Monoclinic CsFeGe3O8 from first principles

The starting structure is that of RbAlSi3O8 (C2), with Al replaced by Fe, Rb replaced by Cs, and Si replaced by Ge.

Method
VASP relaxed the atoms and the lattice in PBE+U, with PBE PAW potentials (O, Fe_pv, Ge_d, Cs_sv), a 520 eV cutoff, Gaussian smearing of 0.05 eV, U = 5.3 eV on Fe d and 3×3×3 k-points along the computed cell's own vectors. r2SCAN was run once at that geometry, with no U, from the same starting spins. The spins are collinear and spin–orbit coupling is left out, so no moment has an orbital part. An atom's moment is the part within a sphere round it, so the atoms' moments needn't add up to the cell's. In a test, such moments on V to Ni lay typically 0.2 to 0.4 μB from measured ordered moments. In a test, a search of spin orders like the one below ended with antiparallel spins for three in four known antiferromagnets, and with parallel ones for seven in eight ferromagnets.

Computing times, on virtual CPUs of a shared Intel Xeon server
Method | k-points | Work | Runs | Total CPU time
PBE+U (VASP) | 3×3×3 | 1 cell of 26 atoms, relaxed | 6 | 3.1 h
r2SCAN (VASP) | 3×3×3 | 1 cell of 26 atoms, fixed geometry | 1 | 73 min
A total includes any relaxation, mostly from another method's geometry, and further runs for band edges, spin states, other properties or references, whose cells and meshes can differ.

The atoms moved far, or the cell changed much in shape, as it relaxed. So its bonds may not be those of the starting structure. The PBE+U formation energy is against the pure elements, each relaxed by the same method but with no U on Fe. It includes the fitted corrections of Wang et al. (2021) that the Materials Project uses: −0.687 eV for each O and −2.256 eV for each Fe. In a test on known compounds, such values lay typically 0.05 eV per atom from measured enthalpies, and over 0.18 in one case of ten. It doesn't show whether the crystal is stable against other compounds.

Structure
The crystal is monoclinic (C2). Its 26-atom cell in extended XYZ format, in Å:
26
Lattice="5.2205 -6.4279 0.2439 5.2205 6.4279 0.2439 -3.3088 0 6.8219" pbc="T T T"
O 4.054 3.479 5.37
O 4.12 -3.512 5.357
O 3.012 -3.512 1.953
O 3.078 3.479 1.94
O 5.22 4.383 0.244
O 5.22 -4.465 0.244
O 6.773 -1.702 4.571
O 6.887 1.69 4.523
O 0.245 1.69 2.787
O 0.359 -1.702 2.739
O -0.441 0.094 5.133
O 7.573 0.094 2.176
O 1.63 2.001 5.326
O 1.745 -2.017 5.428
O 5.388 -2.017 1.882
O 5.502 2.001 1.984
Fe 0.078 -1.641 4.591
Fe 7.054 -1.641 2.719
Ge 0.052 1.665 4.57
Ge 7.081 1.665 2.74
Ge 2.317 3.661 5.489
Ge 2.348 -3.647 5.527
Ge 4.784 -3.647 1.783
Ge 4.815 3.661 1.821
Cs 4.477 -0.031 5.896
Cs 2.655 -0.031 1.413

Spin moments in μB, in the same order of atoms:
PBE+U: 0.12 0.01 −0.01 −0.12 0.00 0.00 −0.13 0.00 0.00 0.13 0.11 −0.11 0.00 0.11 −0.11 0.00 4.25 −4.25 0.02 −0.02 0.00 0.01 −0.01 0.00 0.00 0.00
r2SCAN: 0.16 0.01 −0.01 −0.16 0.00 0.00 −0.16 0.00 0.00 0.16 0.14 −0.14 0.00 0.15 −0.15 0.00 4.05 −4.05 0.02 −0.02 0.00 0.01 −0.01 0.00 0.00 0.00

Results
Net spin moment of the 26-atom cell: PBE+U gives 0.00 μB, r2SCAN gives 0.00 μB
Formation energy: PBE+U gives −2.069 eV/atom
Volume: PBE+U gives 18.01 Å³ per atom

In PBE+U the state given has antiparallel spins that cancel, and a gap at the computed k-points. Its spins started with sizes of 5 μB on Fe. The crystal was first relaxed from a start with parallel spins, and one other pattern of signs was then tried at that geometry. That lay 2 meV per atom of Fe below the first state, so it was relaxed in its turn and is the one given. The first had parallel spins, with a net moment of 10.00 μB for this cell. So small a difference leaves the true order open. The relaxation kept the symmetry of the atoms and their starting spins. Any distortions of under 0.02 Å were then averaged out.